Relaxed structures: MgCrF6

One point defect at a time was put into MgCrF6: F vacancy; F interstitial; Cr interstitial. The perfect cell has 24 atoms. Its lattice was held, and the atoms relaxed.

A neutral F vacancy in MgCrF6 (P312), 24-atom cell, spin-polarized, relaxed in r2SCAN:
23
Lattice="2.3909 -4.1412 -4.5032 -4.7818 0 -4.5032 2.3909 4.1412 -4.5032" pbc="T T T"
F -1.472 2.658 -10.319
F 0.911 -1.357 -10.182
F -1.566 -0.127 -10.18
F 3.138 -0.113 -10.212
F 0.733 1.432 -10.235
F -1.828 -2.743 -10.022
Mg 0.069 0.013 -9.008
F -0.709 1.469 -7.874
F -0.841 -1.303 -7.843
F 1.636 -0.077 -7.813
Cr -0.043 2.768 -6.785
Cr 2.36 -1.379 -6.688
Cr -2.261 -1.275 -6.705
F 0.718 1.48 -5.674
F 0.887 -1.295 -5.628
F -1.599 -0.01 -5.616
Mg 2.406 3.856 -4.66
Mg 0.017 0.086 -4.474
F 1.617 -0.155 -3.352
F -3.307 -0.118 -3.37
F -0.942 -1.281 -3.342
F -0.707 1.483 -3.281
F 1.465 2.81 -3.276

A neutral F vacancy in MgCrF6 (P312), 24-atom cell, spin-polarized, relaxed in PBEsol:
23
Lattice="2.4069 -4.1689 -4.5085 -4.8138 0 -4.5085 2.4069 4.1689 -4.5085" pbc="T T T"
F 0.713 1.444 -10.295
F -1.459 2.69 -10.329
F 0.913 -1.351 -10.206
F -1.592 -0.136 -10.17
F 3.157 -0.117 -10.213
F -1.853 -2.746 -10.043
Mg 0.067 0.012 -9.03
F -0.691 1.458 -7.883
F -0.867 -1.31 -7.846
F 1.647 -0.113 -7.806
Cr -0.034 2.79 -6.799
Cr 2.38 -1.389 -6.695
Cr -2.268 -1.26 -6.701
F 0.709 1.51 -5.693
F 0.883 -1.291 -5.628
F -1.614 -0.014 -5.616
Mg 2.409 3.879 -4.666
Mg 0.035 0.087 -4.469
F -0.946 -1.288 -3.361
F -3.311 -0.149 -3.384
F 1.644 -0.155 -3.332
F -0.706 1.479 -3.276
F 1.473 2.837 -3.286

A neutral F interstitial in MgCrF6 (P312), 24-atom cell, spin-polarized, relaxed in r2SCAN:
25
Lattice="2.3909 -4.1412 -4.5032 -4.7818 0 -4.5032 2.3909 4.1412 -4.5032" pbc="T T T"
F -0.766 -1.1 -11.837
F 3.167 -0.127 -10.241
F -1.754 -2.653 -10.062
F 1.024 -1.34 -10.114
F 0.703 1.419 -10.149
F -1.751 -0.068 -9.941
Mg 0.036 0.015 -8.958
F -0.791 1.613 -7.983
F -0.845 -1.261 -7.763
F 1.706 -0.163 -7.809
Cr -0.046 2.823 -6.863
Cr -2.336 -1.374 -6.702
Cr 2.349 -1.316 -6.556
F 0.595 1.261 -6.102
F -3.815 -1.261 -5.677
F 0.82 -1.301 -5.565
F -1.583 -0.101 -5.63
Mg 0.066 0.178 -4.456
F 1.491 1.91 -4.465
Mg 2.304 4.06 -4.454
F -0.939 -1.237 -3.354
F 1.719 -2.664 -3.273
F -3.212 0.005 -3.342
F 1.608 -0.157 -3.224
F -0.673 1.515 -3.168

A neutral F interstitial in MgCrF6 (P312), 24-atom cell, spin-polarized, relaxed in PBEsol:
25
Lattice="2.4069 -4.1689 -4.5085 -4.8138 0 -4.5085 2.4069 4.1689 -4.5085" pbc="T T T"
F -1.372 2.798 -10.261
F 0.93 -1.292 -10.234
F 3.121 -0.167 -10.24
F 0.799 1.412 -10.186
F -1.785 -0.13 -9.823
Mg 0.052 0.007 -8.969
F -0.749 1.667 -8.117
F -2.988 -2.666 -7.786
F -0.792 -1.343 -7.753
F 1.736 -2.565 -7.698
F -3.077 -0.157 -7.677
F 1.616 -0.104 -7.706
F 3.86 -0.974 -7.281
Cr -0.062 2.87 -6.928
Cr -2.281 -1.426 -6.715
Cr 2.329 -1.326 -6.503
F 0.398 1.367 -6.152
F 2.937 -2.734 -5.553
F -1.561 -0.193 -5.645
F 0.834 -1.223 -5.517
F 1.646 1.863 -4.461
Mg 2.258 3.785 -4.518
Mg 0.289 0.377 -4.404
F -0.946 -1.121 -3.37
F -3.306 -0.055 -3.405

A neutral Cr interstitial in MgCrF6 (P312), 24-atom cell, spin-polarized, relaxed in r2SCAN:
{"group": "R32", "cell": {"a": 8.282, "c": 13.51}, "sites": [["Cr", "3a", 0, 0, 0], ["Cr", "9e", 0, 0.6716, 0.5], ["F", "18f", 0.0966, 0.5534, 0.2502], ["F", "18f", 0.1013, 0.8805, 0.2441], ["F", "18f", 0.1074, 0.221, 0.9212], ["Mg", "9d", 0, 0.3649, 0]]}

A neutral Cr interstitial in MgCrF6 (P312), 24-atom cell, spin-polarized, relaxed in PBEsol:
{"group": "R32", "cell": {"a": 8.338, "c": 13.525}, "sites": [["Cr", "3a", 0, 0, 0], ["Cr", "9e", 0, 0.6706, 0.5], ["F", "18f", 0.0942, 0.5533, 0.2492], ["F", "18f", 0.1002, 0.878, 0.2447], ["F", "18f", 0.1076, 0.2205, 0.9209], ["Mg", "9d", 0, 0.3639, 0]]}
